Cubic Ca5Mg3Si4 from first principles

This crystal was derived from Mg2Si (Fm-3m) by replacing 62.5% of the Mg by Ca in an ordered pattern.

How was it computed?
VASP relaxed the cell in r2SCAN, with PBE PAW potentials (Mg, Si, Ca_sv), a 450 eV cutoff, Gaussian smearing of 0.02 eV. A copy was also relaxed with the hybrid HSE06 (VASP).

Computing times, on virtual CPUs of a shared Intel Xeon server
Method | k-points | One run
r2SCAN (VASP) | 4×4×4 | not given
mBJ (VASP) | 4×4×4 | not given
TASK (GPAW) | 4×4×4 | 7.9 min on 4 CPUs
r2SCANh (VASP) | 3×3×3 | not given
HSE06 (VASP) | 3×3×3 | not given
One run is the wall time to compute the 12-atom cell from scratch, at fixed geometry with those k-points, plus any analysis of its bands, orbitals and charges, which differs between methods. Semilocal runs correct the energies, forces and stresses of HSE06 (VASP) for a coarse k-mesh, and a single run's time leaves them out.

For the thermal conductivity, force constants were fitted to randomly displaced supercells, with k-meshes of their own, for the phonons' Boltzmann equation with three-phonon, four-phonon and isotope scattering. The crystal is perfect, ordered and at its 0 K volume, and conduction and scattering by electrons are left out. With r2SCAN or PBEsol, half of about 90 measured crystals came within a fifth and nine in ten within a factor of 2, not counting the softest and most anharmonic, for which no value is given. Heat that tunnels between modes is added, by Wigner's formula. Where no program gave Born charges under r2SCAN, PBEsol's were used, which in eleven tests changed a value by up to 4%. A random alloy can conduct several times less than an ordered one, and tens of times less if its masses differ widely. A learned potential lacks long-range dipole forces, and is typically 10 to 25% from DFT. The HSE06 k-mesh is coarse, which can put its gap about 0.05 eV off.

Where are the atoms?
The crystal is cubic (P-43m). Its primitive cell in extended XYZ format, in Å:
12
Lattice="0 -6.8551 0 0 0 6.8551 -6.8551 0 0" pbc="T T T"
Ca -5.141 -5.141 1.714
Ca -1.714 -5.141 5.141
Ca -1.714 -1.714 1.714
Ca -5.141 -1.714 5.141
Ca -1.714 -1.714 5.141
Mg -5.141 -1.714 1.714
Mg -5.141 -5.141 5.141
Mg -1.714 -5.141 1.714
Si -6.824 -6.824 0.031
Si -3.459 -6.824 3.396
Si -3.459 -3.459 0.031
Si -6.824 -3.459 3.396

What does the calculation predict?
Method | Band gap (eV) | Formation energy (eV/atom) | Volume per atom (Å³) | Mean lattice thermal conductivity at 300 K (W/(m K))
r2SCAN | 0.95 | −0.409 | 26.85 | 3.62
HSE06 | 1.17 | −0.364 | 26.84 | n/a

In r2SCAN the gap is indirect; the valence edge is mainly Si p and Ca d; the conduction edge is mainly Ca d.

What is known of its stability?
At 0 K, r2SCAN finds no imaginary vibration at the zone centre. Its r2SCAN energy of mixing from Mg2Si and Ca2Si in the Fm-3m structure is +5 meV/atom.